Relaxed structures: Ga8Se3S5

One point defect at a time was put into Ga8Se3S5: S vacancy (site 3 of 5); Se vacancy (site 2 of 3). The perfect cell has 48 atoms. Its lattice was held, and the atoms relaxed.

Ga8Se3S5 (P3m1), relaxed in HSE06+D3 (VASP):
{"group": "P3m1", "cell": {"a": 3.649, "c": 32.157}, "sites": [["Ga", "1a", 0, 0, 0.0843], ["Ga", "1a", 0, 0, 0.1605], ["Ga", "1a", 0, 0, 0.5871], ["Ga", "1a", 0, 0, 0.6635], ["Ga", "1c", "2/3", "1/3", 0.3354], ["Ga", "1c", "2/3", "1/3", 0.4116], ["Ga", "1c", "2/3", "1/3", 0.8395], ["Ga", "1c", "2/3", "1/3", 0.9157], ["S", "1a", 0, 0, 0.3031], ["S", "1a", 0, 0, 0.9478], ["S", "1c", "2/3", "1/3", 0.0521], ["S", "1c", "2/3", "1/3", 0.5549], ["S", "1c", "2/3", "1/3", 0.6956], ["Se", "1a", 0, 0, 0.449], ["Se", "1a", 0, 0, 0.802], ["Se", "1c", "2/3", "1/3", 0.1979]]}

Ga8Se3S5 (P3m1), relaxed in rVV10 (our DFT code):
{"group": "P3m1", "cell": {"a": 3.724, "c": 31.514}, "sites": [["Ga", "1a", 0, 0, 0.3349], ["Ga", "1a", 0, 0, 0.4137], ["Ga", "1a", 0, 0, 0.8391], ["Ga", "1a", 0, 0, 0.9177], ["Ga", "1b", "1/3", "2/3", 0.083], ["Ga", "1b", "1/3", "2/3", 0.1616], ["Ga", "1b", "1/3", "2/3", 0.587], ["Ga", "1b", "1/3", "2/3", 0.6656], ["S", "1a", 0, 0, 0.0496], ["S", "1a", 0, 0, 0.6991], ["S", "1b", "1/3", "2/3", 0.3015], ["S", "1b", "1/3", "2/3", 0.4472], ["S", "1b", "1/3", "2/3", 0.9511], ["Se", "1a", 0, 0, 0.2007], ["Se", "1a", 0, 0, 0.548], ["Se", "1b", "1/3", "2/3", 0.8001]]}

Ga8Se3S5 (P3m1), relaxed in r2SCAN+D3(BJ) (our DFT code):
{"group": "P3m1", "cell": {"a": 3.645, "c": 31.522}, "sites": [["Ga", "1a", 0, 0, 0.0833], ["Ga", "1a", 0, 0, 0.1604], ["Ga", "1a", 0, 0, 0.5869], ["Ga", "1a", 0, 0, 0.6642], ["Ga", "1c", "2/3", "1/3", 0.3351], ["Ga", "1c", "2/3", "1/3", 0.4122], ["Ga", "1c", "2/3", "1/3", 0.8391], ["Ga", "1c", "2/3", "1/3", 0.9163], ["S", "1a", 0, 0, 0.3021], ["S", "1a", 0, 0, 0.9491], ["S", "1c", "2/3", "1/3", 0.0504], ["S", "1c", "2/3", "1/3", 0.554], ["S", "1c", "2/3", "1/3", 0.6971], ["Se", "1a", 0, 0, 0.4504], ["Se", "1a", 0, 0, 0.8009], ["Se", "1c", "2/3", "1/3", 0.1986]]}

A neutral S vacancy (site 3 of 5) in Ga8Se3S5 (P3m1), 48-atom cell, relaxed in HSE06+D3 (VASP):
{"group": "P31m", "cell": {"a": 6.321, "c": 32.157}, "sites": [["Ga", "1a", 0, 0, 0.0867], ["Ga", "1a", 0, 0, 0.1628], ["Ga", "1a", 0, 0, 0.5871], ["Ga", "1a", 0, 0, 0.6634], ["Ga", "2b", "1/3", "2/3", 0.087], ["Ga", "2b", "1/3", "2/3", 0.1633], ["Ga", "2b", "1/3", "2/3", 0.5873], ["Ga", "2b", "1/3", "2/3", 0.6635], ["Ga", "3c", 0, 0.2984, 0.3324], ["Ga", "3c", 0, 0.3219, 0.4094], ["Ga", "3c", 0, 0.3333, 0.8412], ["Ga", "3c", 0, 0.3333, 0.9174], ["S", "1a", 0, 0, 0.4455], ["S", "1a", 0, 0, 0.9497], ["S", "2b", "1/3", "2/3", 0.3036], ["S", "2b", "1/3", "2/3", 0.4396], ["S", "2b", "1/3", "2/3", 0.9497], ["S", "3c", 0, 0.3332, 0.6957], ["S", "3c", 0, 0.3339, 0.0548], ["Se", "1a", 0, 0, 0.8037], ["Se", "2b", "1/3", "2/3", 0.8037], ["Se", "3c", 0, 0.332, 0.2007], ["Se", "3c", 0, 0.3337, 0.5498]]}

A neutral S vacancy (site 3 of 5) in Ga8Se3S5 (P3m1), 48-atom cell, relaxed in rVV10 (our DFT code):
{"group": "P31m", "cell": {"a": 6.45, "c": 31.514}, "sites": [["Ga", "1a", 0, 0, 0.0848], ["Ga", "1a", 0, 0, 0.1633], ["Ga", "1a", 0, 0, 0.586], ["Ga", "1a", 0, 0, 0.6648], ["Ga", "2b", "1/3", "2/3", 0.0855], ["Ga", "2b", "1/3", "2/3", 0.1643], ["Ga", "2b", "1/3", "2/3", 0.5863], ["Ga", "2b", "1/3", "2/3", 0.665], ["Ga", "3c", 0, 0.2988, 0.3312], ["Ga", "3c", 0, 0.3232, 0.4111], ["Ga", "3c", 0, 0.3333, 0.8397], ["Ga", "3c", 0, 0.3333, 0.9184], ["S", "1a", 0, 0, 0.4483], ["S", "1a", 0, 0, 0.952], ["S", "2b", "1/3", "2/3", 0.3014], ["S", "2b", "1/3", "2/3", 0.4427], ["S", "2b", "1/3", "2/3", 0.9519], ["S", "3c", 0, 0.3331, 0.6985], ["S", "3c", 0, 0.3343, 0.0518], ["Se", "1a", 0, 0, 0.8007], ["Se", "2b", "1/3", "2/3", 0.8007], ["Se", "3c", 0, 0.3312, 0.2031], ["Se", "3c", 0, 0.334, 0.5472]]}

A neutral S vacancy (site 3 of 5) in Ga8Se3S5 (P3m1), 48-atom cell, relaxed in r2SCAN+D3(BJ) (our DFT code):
{"group": "P31m", "cell": {"a": 6.313, "c": 31.522}, "sites": [["Ga", "1a", 0, 0, 0.0858], ["Ga", "1a", 0, 0, 0.1628], ["Ga", "1a", 0, 0, 0.5867], ["Ga", "1a", 0, 0, 0.664], ["Ga", "2b", "1/3", "2/3", 0.0863], ["Ga", "2b", "1/3", "2/3", 0.1636], ["Ga", "2b", "1/3", "2/3", 0.5869], ["Ga", "2b", "1/3", "2/3", 0.6641], ["Ga", "3c", 0, 0.2969, 0.3321], ["Ga", "3c", 0, 0.3218, 0.4101], ["Ga", "3c", 0, 0.3333, 0.8405], ["Ga", "3c", 0, 0.3333, 0.9177], ["S", "1a", 0, 0, 0.4471], ["S", "1a", 0, 0, 0.9507], ["S", "2b", "1/3", "2/3", 0.303], ["S", "2b", "1/3", "2/3", 0.4409], ["S", "2b", "1/3", "2/3", 0.9507], ["S", "3c", 0, 0.3331, 0.6971], ["S", "3c", 0, 0.3341, 0.0533], ["Se", "1a", 0, 0, 0.8023], ["Se", "2b", "1/3", "2/3", 0.8023], ["Se", "3c", 0, 0.3316, 0.2016], ["Se", "3c", 0, 0.3339, 0.5487]]}

A neutral Se vacancy (site 2 of 3) in Ga8Se3S5 (P3m1), 48-atom cell, relaxed in HSE06+D3 (VASP):
{"group": "P31m", "cell": {"a": 6.321, "c": 32.157}, "sites": [["Ga", "1a", 0, 0, 0.3383], ["Ga", "1a", 0, 0, 0.4146], ["Ga", "1a", 0, 0, 0.8391], ["Ga", "1a", 0, 0, 0.9154], ["Ga", "2b", "1/3", "2/3", 0.3387], ["Ga", "2b", "1/3", "2/3", 0.4152], ["Ga", "2b", "1/3", "2/3", 0.8393], ["Ga", "2b", "1/3", "2/3", 0.9155], ["Ga", "3c", 0, 0.6666, 0.1614], ["Ga", "3c", 0, 0.6667, 0.0852], ["Ga", "3c", 0, 0.6808, 0.6616], ["Ga", "3c", 0, 0.7187, 0.5847], ["S", "1a", 0, 0, 0.053], ["S", "1a", 0, 0, 0.6987], ["S", "2b", "1/3", "2/3", 0.053], ["S", "2b", "1/3", "2/3", 0.6911], ["S", "3c", 0, 0.6662, 0.3064], ["S", "3c", 0, 0.6668, 0.9477], ["S", "3c", 0, 0.6679, 0.4472], ["Se", "1a", 0, 0, 0.1989], ["Se", "2b", "1/3", "2/3", 0.1989], ["Se", "2b", "1/3", "2/3", 0.5514], ["Se", "3c", 0, 0.6662, 0.8018]]}

A neutral Se vacancy (site 2 of 3) in Ga8Se3S5 (P3m1), 48-atom cell, relaxed in rVV10 (our DFT code):
{"group": "P31m", "cell": {"a": 6.45, "c": 31.514}, "sites": [["Ga", "1a", 0, 0, 0.3366], ["Ga", "1a", 0, 0, 0.4153], ["Ga", "1a", 0, 0, 0.8382], ["Ga", "1a", 0, 0, 0.917], ["Ga", "2b", "1/3", "2/3", 0.3372], ["Ga", "2b", "1/3", "2/3", 0.4161], ["Ga", "2b", "1/3", "2/3", 0.8386], ["Ga", "2b", "1/3", "2/3", 0.9172], ["Ga", "3c", 0, 0.6667, 0.1622], ["Ga", "3c", 0, 0.6667, 0.0835], ["Ga", "3c", 0, 0.6792, 0.6631], ["Ga", "3c", 0, 0.7183, 0.5835], ["S", "1a", 0, 0, 0.0501], ["S", "1a", 0, 0, 0.7013], ["S", "2b", "1/3", "2/3", 0.0502], ["S", "2b", "1/3", "2/3", 0.6942], ["S", "3c", 0, 0.6659, 0.3035], ["S", "3c", 0, 0.667, 0.9506], ["S", "3c", 0, 0.6684, 0.4494], ["Se", "1a", 0, 0, 0.2014], ["Se", "2b", "1/3", "2/3", 0.2014], ["Se", "2b", "1/3", "2/3", 0.5483], ["Se", "3c", 0, 0.6659, 0.7994]]}

A neutral Se vacancy (site 2 of 3) in Ga8Se3S5 (P3m1), 48-atom cell, relaxed in r2SCAN+D3(BJ) (our DFT code):
{"group": "P31m", "cell": {"a": 6.313, "c": 31.522}, "sites": [["Ga", "1a", 0, 0, 0.3376], ["Ga", "1a", 0, 0, 0.4148], ["Ga", "1a", 0, 0, 0.8387], ["Ga", "1a", 0, 0, 0.916], ["Ga", "2b", "1/3", "2/3", 0.3381], ["Ga", "2b", "1/3", "2/3", 0.4156], ["Ga", "2b", "1/3", "2/3", 0.839], ["Ga", "2b", "1/3", "2/3", 0.9162], ["Ga", "3c", 0, 0.6667, 0.1617], ["Ga", "3c", 0, 0.6667, 0.0845], ["Ga", "3c", 0, 0.6808, 0.662], ["Ga", "3c", 0, 0.7203, 0.5842], ["S", "1a", 0, 0, 0.0516], ["S", "1a", 0, 0, 0.7], ["S", "2b", "1/3", "2/3", 0.0516], ["S", "2b", "1/3", "2/3", 0.6923], ["S", "3c", 0, 0.666, 0.305], ["S", "3c", 0, 0.6669, 0.9491], ["S", "3c", 0, 0.6682, 0.4483], ["Se", "1a", 0, 0, 0.2], ["Se", "2b", "1/3", "2/3", 0.2], ["Se", "2b", "1/3", "2/3", 0.5504], ["Se", "3c", 0, 0.666, 0.8007]]}
